Relaxed structures: SrCa2Au

Films of SrCa2Au with (010) faces were cut to different thicknesses. Each has the bulk's composition, and bare surfaces. Indices refer to the conventional cell of the ordered crystal (Pnma). The in-plane lattice was held at the bulk's, and all atoms relaxed.

SrCa2Au (Pnma), relaxed in PBEsol (GPAW):
{"group": "Pnma", "cell": {"a": 8.058, "b": 9.931, "c": 6.741}, "sites": [["Au", "4c", 0.1186, 0.75, 0.4274], ["Ca", "8d", 0.1723, 0.0645, 0.6551], ["Sr", "4c", 0.0351, 0.25, 0.1349]]}

The (010) surface of SrCa2Au (Pnma), 5.0 Å film, relaxed in r2SCAN (VASP):
8
Lattice="6.8982 0 0 0 7.9822 0 0 0 16.6784" pbc="T T F"
Ca 1.231 2.646 6.522
Ca 2.218 6.637 6.522
Au 2.766 0.91 8.339
Sr 4.563 3.684 8.339
Au 0.683 4.901 8.339
Sr 5.785 7.675 8.339
Ca 1.231 2.646 10.156
Ca 2.218 6.637 10.156

The (010) surface of SrCa2Au (Pnma), 5.0 Å film, relaxed in PBEsol (GPAW):
8
Lattice="6.7405 0 0 0 8.0582 0 0 0 16.6784" pbc="T T F"
Ca 1.178 2.667 6.539
Ca 2.192 6.696 6.539
Au 2.663 0.906 8.339
Sr 4.424 3.74 8.339
Au 0.707 4.935 8.339
Sr 5.687 7.769 8.339
Ca 1.178 2.667 10.139
Ca 2.192 6.696 10.139

The (010) surface of SrCa2Au (Pnma), 9.9 Å film, relaxed in r2SCAN (VASP):
16
Lattice="6.8982 0 0 0 7.9822 0 0 0 21.6432" pbc="T T F"
Ca 1.26 2.755 6.6
Ca 2.189 6.746 6.6
Sr 4.544 3.744 8.087
Sr 5.803 7.735 8.087
Au 2.904 1.01 8.495
Au 0.545 5.002 8.495
Ca 1.06 2.591 10.259
Ca 2.389 6.582 10.259
Ca 4.509 1.401 11.384
Ca 5.838 5.392 11.384
Au 6.354 2.981 13.148
Au 3.994 6.972 13.148
Sr 1.095 0.247 13.556
Sr 2.354 4.238 13.556
Ca 4.709 1.237 15.043
Ca 5.639 5.228 15.043

The (010) surface of SrCa2Au (Pnma), 9.9 Å film, relaxed in PBEsol (GPAW):
16
Lattice="6.7405 0 0 0 8.0582 0 0 0 21.6432" pbc="T T F"
Ca 1.194 2.744 6.648
Ca 2.176 6.773 6.648
Sr 4.391 3.775 8.195
Sr 5.719 7.804 8.195
Au 2.8 0.994 8.513
Au 0.57 5.024 8.513
Ca 1.006 2.617 10.266
Ca 2.364 6.646 10.266
Ca 4.377 1.412 11.377
Ca 5.734 5.441 11.377
Au 6.171 3.035 13.13
Au 3.94 7.064 13.13
Sr 1.021 0.254 13.448
Sr 2.349 4.283 13.448
Ca 4.565 1.285 14.995
Ca 5.546 5.315 14.995

The (010) surface of SrCa2Au (Pnma), 14.9 Å film, relaxed in r2SCAN (VASP):
24
Lattice="6.8982 0 0 0 7.9822 0 0 0 26.6079" pbc="T T F"
Ca 1.245 2.706 6.441
Ca 2.205 6.698 6.441
Sr 4.524 3.698 8.048
Sr 5.823 7.689 8.048
Au 2.882 0.958 8.341
Au 0.567 4.949 8.341
Ca 1.089 2.579 10.102
Ca 2.36 6.57 10.102
Ca 4.552 1.348 11.395
Ca 5.795 5.339 11.395
Sr 0.964 0.25 13.304
Au 6.401 3.022 13.304
Sr 2.485 4.241 13.304
Au 3.946 7.013 13.304
Ca 4.552 1.348 15.213
Ca 5.795 5.339 15.213
Ca 1.089 2.579 16.505
Ca 2.36 6.57 16.505
Au 2.882 0.958 18.267
Au 0.567 4.949 18.267
Sr 4.524 3.698 18.56
Sr 5.823 7.689 18.56
Ca 1.245 2.706 20.167
Ca 2.205 6.698 20.167

The (010) surface of SrCa2Au (Pnma), 14.9 Å film, relaxed in PBEsol (GPAW):
24
Lattice="6.7405 0 0 0 8.0582 0 0 0 26.6079" pbc="T T F"
Ca 1.187 2.717 6.627
Ca 2.183 6.746 6.627
Sr 4.377 3.746 8.24
Sr 5.734 7.775 8.24
Au 2.787 0.963 8.499
Au 0.583 4.992 8.499
Ca 1.013 2.603 10.236
Ca 2.358 6.632 10.236
Ca 4.396 1.375 11.441
Ca 5.715 5.404 11.441
Sr 0.892 0.243 13.304
Au 6.255 3.048 13.304
Sr 2.478 4.272 13.304
Au 3.856 7.077 13.304
Ca 4.396 1.375 15.167
Ca 5.715 5.404 15.167
Ca 1.013 2.603 16.372
Ca 2.358 6.632 16.372
Au 2.787 0.963 18.109
Au 0.583 4.992 18.109
Sr 4.377 3.746 18.368
Sr 5.734 7.775 18.368
Ca 1.187 2.717 19.981
Ca 2.183 6.746 19.981
